Relaxed structures: MgZn5Te6

In MgZn5Te6, one Te atom in 12 (site 6 of 6) was replaced by As or I. All runs used one cell of 24 atoms, in which the atoms and the lattice relaxed.

MgZn5Te6 (P1), relaxed in PBEsol (VASP):
24
Lattice="0.0014 -4.3152 7.1116 -0.0022 -4.3147 -7.1113 11.2677 2.1585 0.0027" pbc="T T T"
Te 8.623 -2.155 -6.172
Zn 5.005 -4.315 -3.552
Zn 1.299 -2.156 -3.561
Zn 8.732 -2.155 -3.553
Te 10.038 -4.313 -2.772
Te 10.038 0.002 -2.772
Te 6.247 -2.158 -2.65
Te 2.52 -4.314 -2.646
Zn 6.188 -6.473 -0.011
Zn 2.553 -4.317 -0.003
Mg 10.024 -4.313 -0.001
Zn 6.189 -2.158 -0.012
Zn 2.553 -0.002 -0.003
Mg 10.024 0.002 -0.001
Te 1.364 -6.473 0.917
Te 5.002 -4.316 0.911
Te 1.365 -2.158 0.917
Te 8.624 -2.156 0.939
Te 5.002 -0.001 0.91
Zn 5.007 -4.315 3.559
Zn 1.301 -2.156 3.551
Zn 8.734 -2.155 3.558
Te 2.522 -4.314 4.466
Te 6.248 -2.158 4.461

As substituting for Te (site 6 of 6) in MgZn5Te6 (P1), 1 in 12, relaxed in PBEsol (VASP):
24
Lattice="-0.0117 -4.2313 7.0994 0.0104 -4.2309 -7.0992 11.2742 2.1172 -0.0177" pbc="T T T"
As 8.606 -2.115 -6.148
Zn 8.718 -2.113 -3.77
Zn 1.274 -2.108 -3.559
Zn 5.022 -4.233 -3.548
Te 10.039 -4.208 -2.785
Te 10.04 -0.02 -2.78
Te 2.54 -4.23 -2.645
Te 6.291 -2.113 -2.649
Mg 9.958 -4.397 -0.008
Zn 2.555 -4.236 -0.011
Zn 6.208 -2.121 -0.017
Zn 2.573 0.006 0.009
Mg 9.963 0.166 -0.002
Zn 6.398 -6.345 0.052
Te 1.313 -6.347 0.913
Te 4.999 -4.253 0.909
Te 1.326 -2.113 0.91
Te 8.642 -2.116 0.906
Te 5.015 0.019 0.911
Zn 5.008 -4.225 3.549
Zn 1.263 -2.117 3.537
Zn 8.727 -2.115 3.513
Te 2.53 -4.227 4.466
Te 6.273 -2.115 4.486

I substituting for Te (site 6 of 6) in MgZn5Te6 (P1), 1 in 12, relaxed in PBEsol (VASP):
24
Lattice="0.0084 -4.4055 7.0902 -0.0031 -4.4045 -7.0897 11.2542 2.1956 0.009" pbc="T T T"
I 8.62 -2.202 -6.13
Zn 4.984 -4.421 -3.537
Zn 1.341 -2.208 -3.515
Zn 8.77 -2.209 -3.136
Te 10.03 -4.471 -2.784
Te 10.027 0.054 -2.78
Te 6.189 -2.207 -2.703
Te 2.502 -4.414 -2.629
Zn 5.902 -6.606 -0.112
Zn 6.169 -2.209 -0.069
Zn 2.539 -4.408 0.019
Mg 10.095 -4.365 -0.02
Zn 2.559 0.002 -0.003
Mg 10.083 -0.044 -0.014
Te 1.417 -6.621 0.929
Te 5.022 -4.376 0.895
Te 1.41 -2.19 0.919
Te 8.637 -2.209 0.873
Te 5.033 -0.034 0.896
Zn 8.712 -2.211 3.51
Zn 4.993 -4.4 3.555
Zn 1.34 -2.205 3.563
Te 2.512 -4.402 4.447
Te 6.221 -2.205 4.393
